Relaxed structures: MgZnPI

Biaxial strain was applied to MgZnPI in the (0001) plane. Positive strain is tensile. Indices refer to the conventional cell of the ordered crystal (P3m1). The atoms and the rest of the lattice relaxed, so that the only stress is the imposed one.

MgZnPI (P3m1), relaxed in r2SCAN (GPAW):
{"group": "P3m1", "cell": {"a": 4.289, "c": 7.176}, "sites": [["I", "1b", "1/3", "2/3", 0.3727], ["Mg", "1b", "1/3", "2/3", 0.9174], ["P", "1c", "2/3", "1/3", 0.8845], ["Zn", "1c", "2/3", "1/3", 0.5753]]}

MgZnPI (P3m1), relaxed in AM05 (SIESTA):
{"group": "P3m1", "cell": {"a": 4.288, "c": 7.067}, "sites": [["I", "1b", "1/3", "2/3", 0.3747], ["Mg", "1b", "1/3", "2/3", 0.9116], ["P", "1c", "2/3", "1/3", 0.8894], ["Zn", "1c", "2/3", "1/3", 0.5744]]}

MgZnPI (P3m1), -0.8% biaxial strain in the (0001) plane, relaxed in PBEsol (GPAW):
{"group": "P3m1", "cell": {"a": 4.241, "c": 7.058}, "sites": [["I", "1b", "1/3", "2/3", 0.3709], ["Mg", "1b", "1/3", "2/3", 0.9171], ["P", "1c", "2/3", "1/3", 0.8885], ["Zn", "1c", "2/3", "1/3", 0.5736]]}

MgZnPI (P3m1), -0.8% biaxial strain in the (0001) plane, relaxed in AM05 (SIESTA):
{"group": "P3m1", "cell": {"a": 4.254, "c": 7.105}, "sites": [["I", "1b", "1/3", "2/3", 0.3739], ["Mg", "1b", "1/3", "2/3", 0.9133], ["P", "1c", "2/3", "1/3", 0.8879], ["Zn", "1c", "2/3", "1/3", 0.5748]]}

MgZnPI (P3m1), +0.8% biaxial strain in the (0001) plane, relaxed in PBEsol (GPAW):
{"group": "P3m1", "cell": {"a": 4.309, "c": 6.997}, "sites": [["I", "1b", "1/3", "2/3", 0.3718], ["Mg", "1b", "1/3", "2/3", 0.9146], ["P", "1c", "2/3", "1/3", 0.8907], ["Zn", "1c", "2/3", "1/3", 0.5729]]}

MgZnPI (P3m1), +0.8% biaxial strain in the (0001) plane, relaxed in AM05 (SIESTA):
{"group": "P3m1", "cell": {"a": 4.323, "c": 7.031}, "sites": [["I", "1b", "1/3", "2/3", 0.3754], ["Mg", "1b", "1/3", "2/3", 0.91], ["P", "1c", "2/3", "1/3", 0.8906], ["Zn", "1c", "2/3", "1/3", 0.574]]}

MgZnPI (P3m1), +1.6% biaxial strain in the (0001) plane, relaxed in PBEsol (GPAW):
{"group": "P3m1", "cell": {"a": 4.343, "c": 6.968}, "sites": [["I", "1b", "1/3", "2/3", 0.3721], ["Mg", "1b", "1/3", "2/3", 0.9139], ["P", "1c", "2/3", "1/3", 0.8916], ["Zn", "1c", "2/3", "1/3", 0.5724]]}

MgZnPI (P3m1), +1.6% biaxial strain in the (0001) plane, relaxed in PBE (VASP):
{"group": "P3m1", "cell": {"a": 4.393, "c": 7.198}, "sites": [["I", "1b", "1/3", "2/3", 0.3739], ["Mg", "1b", "1/3", "2/3", 0.9127], ["P", "1c", "2/3", "1/3", 0.8877], ["Zn", "1c", "2/3", "1/3", 0.5757]]}

MgZnPI (P3m1), +1.6% biaxial strain in the (0001) plane, relaxed in r2SCAN (GPAW):
{"group": "P3m1", "cell": {"a": 4.357, "c": 7.118}, "sites": [["I", "1b", "1/3", "2/3", 0.3733], ["Mg", "1b", "1/3", "2/3", 0.9159], ["P", "1c", "2/3", "1/3", 0.8864], ["Zn", "1c", "2/3", "1/3", 0.5745]]}

MgZnPI (P3m1), +1.6% biaxial strain in the (0001) plane, relaxed in AM05 (SIESTA):
{"group": "P3m1", "cell": {"a": 4.357, "c": 6.998}, "sites": [["I", "1b", "1/3", "2/3", 0.3759], ["Mg", "1b", "1/3", "2/3", 0.909], ["P", "1c", "2/3", "1/3", 0.8917], ["Zn", "1c", "2/3", "1/3", 0.5735]]}

MgZnPI (P3m1), +1.6% biaxial strain in the (0001) plane, other dimensions held, relaxed in PBEsol (GPAW):
{"group": "P3m1", "cell": {"a": 4.343, "c": 7.027}, "sites": [["I", "1b", "1/3", "2/3", 0.3734], ["Mg", "1b", "1/3", "2/3", 0.9135], ["P", "1c", "2/3", "1/3", 0.89], ["Zn", "1c", "2/3", "1/3", 0.5731]]}

MgZnPI (P3m1), +1.6% biaxial strain in the (0001) plane, other dimensions held, relaxed in AM05 (SIESTA):
{"group": "P3m1", "cell": {"a": 4.357, "c": 7.067}, "sites": [["I", "1b", "1/3", "2/3", 0.3773], ["Mg", "1b", "1/3", "2/3", 0.9086], ["P", "1c", "2/3", "1/3", 0.8897], ["Zn", "1c", "2/3", "1/3", 0.5743]]}
